Relaxed structures: SrCaRu2O6

Biaxial strain was applied to SrCaRu2O6 in the (001) plane. Positive strain is tensile. The atoms and the rest of the lattice relaxed, so that the only stress is the imposed one.

SrCaRu2O6 (I-42m), -2.4% biaxial strain in the (001) plane, spin-polarized, relaxed in PBE:
{"group": "I-42m", "cell": {"a": 5.357, "c": 8.15}, "sites": [["Ca", "2b", 0, 0, 0.5], ["O", "4c", 0, 0.5, 0], ["O", "8i", 0.1838, 0.1838, 0.7385], ["Ru", "4d", 0, 0.5, 0.25], ["Sr", "2a", 0, 0, 0]]}

SrCaRu2O6 (I-42m), -1.2% biaxial strain in the (001) plane, spin-polarized, relaxed in PBE:
{"group": "I-42m", "cell": {"a": 5.423, "c": 8.069}, "sites": [["Ca", "2b", 0, 0, 0.5], ["O", "4c", 0, 0.5, 0], ["O", "8i", 0.1871, 0.1871, 0.7385], ["Ru", "4d", 0, 0.5, 0.25], ["Sr", "2a", 0, 0, 0]]}

SrCaRu2O6 (I-42m), +1.2% biaxial strain in the (001) plane, spin-polarized, relaxed in PBE:
{"group": "I-42m", "cell": {"a": 5.555, "c": 7.926}, "sites": [["Ca", "2b", 0, 0, 0.5], ["O", "4c", 0, 0.5, 0], ["O", "8i", 0.1926, 0.1926, 0.7383], ["Ru", "4d", 0, 0.5, 0.25], ["Sr", "2a", 0, 0, 0]]}

SrCaRu2O6 (I-42m), +2.4% biaxial strain in the (001) plane, relaxed in PBE:
{"group": "I-42m", "cell": {"a": 5.621, "c": 7.652}, "sites": [["Ca", "2b", 0, 0, 0.5], ["O", "4c", 0, 0.5, 0], ["O", "8i", 0.1893, 0.1893, 0.7384], ["Ru", "4d", 0, 0.5, 0.25], ["Sr", "2a", 0, 0, 0]]}

SrCaRu2O6 (I-42m), +2.4% biaxial strain in the (001) plane, other dimensions held, spin-polarized, relaxed in PBE:
{"group": "I-42m", "cell": {"a": 5.621, "c": 7.995}, "sites": [["Ca", "2b", 0, 0, 0.5], ["O", "4c", 0, 0.5, 0], ["O", "8i", 0.194, 0.194, 0.7383], ["Ru", "4d", 0, 0.5, 0.25], ["Sr", "2a", 0, 0, 0]]}
